Relaxed structures: Ni3Au2Zn3

The amount of Li in Ni3Au2Zn3 was varied, by putting it in place of one Au atom (next to 4 Ni and 8 Zn) in cells of 32 and 16 atoms. In each cell the atoms and the lattice relaxed.

Ni3Au2Zn3 (P-4m2), relaxed in PBEsol (VASP):
{"group": "P-4m2", "cell": {"a": 3.731, "c": 7.496}, "sites": [["Au", "1a", 0, 0, 0], ["Au", "1d", 0, 0, 0.5], ["Ni", "1b", 0.5, 0.5, 0], ["Ni", "2g", 0, 0.5, 0.2427], ["Zn", "1c", 0.5, 0.5, 0.5], ["Zn", "2g", 0, 0.5, 0.7583]]}

Li substituting for Au (next to 4 Ni and 8 Zn) in Ni3Au2Zn3 (P-4m2), 12.5% Li, relaxed in r2SCAN (VASP):
{"group": "I-4m2", "cell": {"a": 7.445, "c": 15.131}, "sites": [["Au", "2b", 0, 0, 0.5], ["Au", "2c", 0, 0.5, 0.25], ["Au", "2d", 0, 0.5, 0.75], ["Au", "4e", 0, 0, 0.2491], ["Au", "4f", 0, 0.5, 0.5003], ["Li", "2a", 0, 0, 0], ["Ni", "8h", 0.2495, 0.2505, 0.75], ["Ni", "8i", 0, 0.2441, 0.8739], ["Ni", "8i", 0, 0.2487, 0.3713], ["Zn", "8g", 0.2451, 0.2451, 0], ["Zn", "8i", 0, 0.249, 0.1279], ["Zn", "8i", 0, 0.2502, 0.6288]]}

Li substituting for Au (next to 4 Ni and 8 Zn) in Ni3Au2Zn3 (P-4m2), 12.5% Li, relaxed in PBEsol (VASP):
{"group": "I-4m2", "cell": {"a": 7.407, "c": 15.057}, "sites": [["Au", "2b", 0, 0, 0.5], ["Au", "2c", 0, 0.5, 0.25], ["Au", "2d", 0, 0.5, 0.75], ["Au", "4e", 0, 0, 0.249], ["Au", "4f", 0, 0.5, 0.5004], ["Li", "2a", 0, 0, 0], ["Ni", "8h", 0.2496, 0.2504, 0.75], ["Ni", "8i", 0, 0.2449, 0.8736], ["Ni", "8i", 0, 0.2488, 0.3713], ["Zn", "8g", 0.2453, 0.2453, 0], ["Zn", "8i", 0, 0.2491, 0.1278], ["Zn", "8i", 0, 0.2501, 0.6288]]}

Li substituting for Au (next to 4 Ni and 8 Zn) in Ni3Au2Zn3 (P-4m2), 25% Li, relaxed in r2SCAN (VASP):
{"group": "I-42m", "cell": {"a": 5.255, "c": 15.01}, "sites": [["Au", "2b", 0, 0, 0.5], ["Au", "4e", 0, 0, 0.251], ["Li", "2a", 0, 0, 0], ["Ni", "4d", 0, 0.5, 0.25], ["Ni", "8i", 0.2428, 0.2428, 0.8735], ["Zn", "4c", 0, 0.5, 0], ["Zn", "8i", 0.2476, 0.2476, 0.1273]]}

Li substituting for Au (next to 4 Ni and 8 Zn) in Ni3Au2Zn3 (P-4m2), 25% Li, relaxed in PBEsol (VASP):
{"group": "I-42m", "cell": {"a": 5.227, "c": 14.95}, "sites": [["Au", "2b", 0, 0, 0.5], ["Au", "4e", 0, 0, 0.2506], ["Li", "2a", 0, 0, 0], ["Ni", "4d", 0, 0.5, 0.25], ["Ni", "8i", 0.2438, 0.2438, 0.8733], ["Zn", "4c", 0, 0.5, 0], ["Zn", "8i", 0.2482, 0.2482, 0.1273]]}
